Tetragonal In2WO6 from first principles

This crystal was derived from Lu2MoO6 (I-42m) by replacing Lu by In, then replacing Mo by W.

Method
Structure relaxed by r2SCAN in the program VASP. Also run on that structure: the hybrid HSE06 (VASP). Relaxed separately: PBEsol (VASP).

Computing times, on virtual CPUs of a shared Intel Xeon server
Method | k-points | One run
r2SCAN (VASP) | 6×6×6 | 4 min on 1 CPU
PBEsol (VASP) | 6×6×6 | 90 s on 1 CPU
LAK (VASP) | 6×6×6 | 3.2 min on 2 CPUs
mTASK (VASP) | 6×6×6 | 20 min on 1 CPU
r2SCAN0 (VASP) | 4×4×4 | 9.7 min on 16 CPUs
HSE06 (VASP) | 4×4×4 | 7.9 min on 16 CPUs
One run is the wall time to compute the 9-atom cell from scratch, at fixed geometry with those k-points, plus any analysis of its bands, orbitals and charges, which differs between methods.

A machine-learned potential finds that this structure, once disturbed, distorts and gains at least 50 meV per atom. Spin-orbit coupling is left out of the properties listed below, though the crystal holds W.

Structure
The crystal is tetragonal (I-42m). Its primitive cell in extended XYZ format, in Å:
9
Lattice="-3.9786 0 0 0 3.9786 0 1.9893 -1.9893 -7.4015" pbc="T T T"
O 0 1.989 -3.701
O -1.989 0 -3.701
O -0.99 0.99 -6.311
O -0.999 2.98 -1.091
O 0.99 -0.99 -6.311
O -2.98 0.999 -1.091
W 0 0 0
In -1.989 1.989 -2.765
In 0 0 -4.637

Stability
At 0 K, PBEsol finds no imaginary vibration at the zone centre, though the machine-learned potential MACE-MPA-0 finds it unstable, with imaginary vibration in a supercell of 36 atoms (down to 56i cm⁻¹).

Properties
Property | Method and value
Band gap (eV) | r2SCAN gives 2.65, HSE06 gives 3.58, PBEsol gives 2.05
Formation energy (eV/atom) | r2SCAN gives −1.969, PBEsol gives −1.796
Volume per atom (Å³) | r2SCAN gives 13.02, PBEsol gives 12.97
Mean static permittivity | PBEsol gives 11.7

In r2SCAN the gap is indirect; the valence edge is mainly O p; the conduction edge is mainly In s and O s. r2SCAN0 typically makes a semiconductor's gap 0.7 eV too wide. The hybrid r2SCAN0 in the program VASP disagrees on the band gap, giving 4.65 eV.